Crystal record: Sn5PbC4Ge2 (P1)

This crystal was derived from Si3C2Ge (Imm2; itself made from SiC by substitution) by replacing Si by Pb, then replacing 83.3% of the Pb by Sn in an ordered pattern.

Method
Structure relaxed by r2SCAN in a DFT program. Relaxed separately: the hybrid HSE06, PBEsol and the machine-learned potential PET-MAD-S 1.6.

Computing times, on virtual CPUs of a shared AMD EPYC server
Method | k-points | One run
r2SCAN | 6×6×5 | 4.3 min on 1 CPU
PBEsol | 6×6×5 | 2.9 min on 1 CPU
HSE06 | 6×6×5 | 2.7 min on 8 CPUs
PET-MAD-S 1.6 | n/a | under 1 s on 1 CPU
One run is the wall time to compute the 12-atom cell from scratch, at fixed geometry with those k-points, plus any analysis of its bands, orbitals and charges, which differs between methods.

The formation energy's elemental references include diamond-cubic C. HSE06 tends to make a metal's bands too wide and its moments too large, so a GGA is often nearer to measurement. The density of states is a broadened average over interpolated bands, and can be 20% or more from the value at the Fermi level itself.

Structure
The crystal is triclinic (P1). Its primitive cell in extended XYZ format, in Å:
12
Lattice="1.9155 -5.7588 2.7172 -1.9147 -5.7723 -2.7455 3.8304 -0.0139 -5.4628" pbc="T T T"
C 1.916 -9.548 -2.75
C 0.001 -3.851 -0.061
C 0.072 -7.743 0.029
C 1.846 -1.978 -2.683
Sn 1.915 -3.639 -1.236
Sn 3.832 -9.391 -3.965
Sn 1.915 -7.918 -1.233
Sn 3.832 -5.789 -4.436
Sn -0.003 -5.767 -4.426
Pb 3.833 -2.148 -3.966
Ge 3.823 -11.48 -5.497
Ge 1.921 -5.784 -2.737

Properties
Property | r2SCAN | HSE06 | PBEsol | PET-MAD-S 1.6
Formation energy (eV/atom) | 0.719 | 0.794 | 0.750 | 0.718
Volume per atom (Å³) | 20.11 | 19.86 | 19.89 | 19.98
Bulk modulus (GPa) | n/a | n/a | 89 | 88
Density of states within 0.4 eV of E_F (states/eV per atom) | 0.07 | 0.04 | 0.12 | n/a
Shear modulus (GPa) | n/a | n/a | 52 | 50
Debye temperature from elasticity (K) | n/a | n/a | 335 | 328

It has no band gap in r2SCAN. It has none in HSE06 either.

Stability
At 0 K, r2SCAN finds no imaginary vibration at the zone centre. In r2SCAN it is unstable against its elements.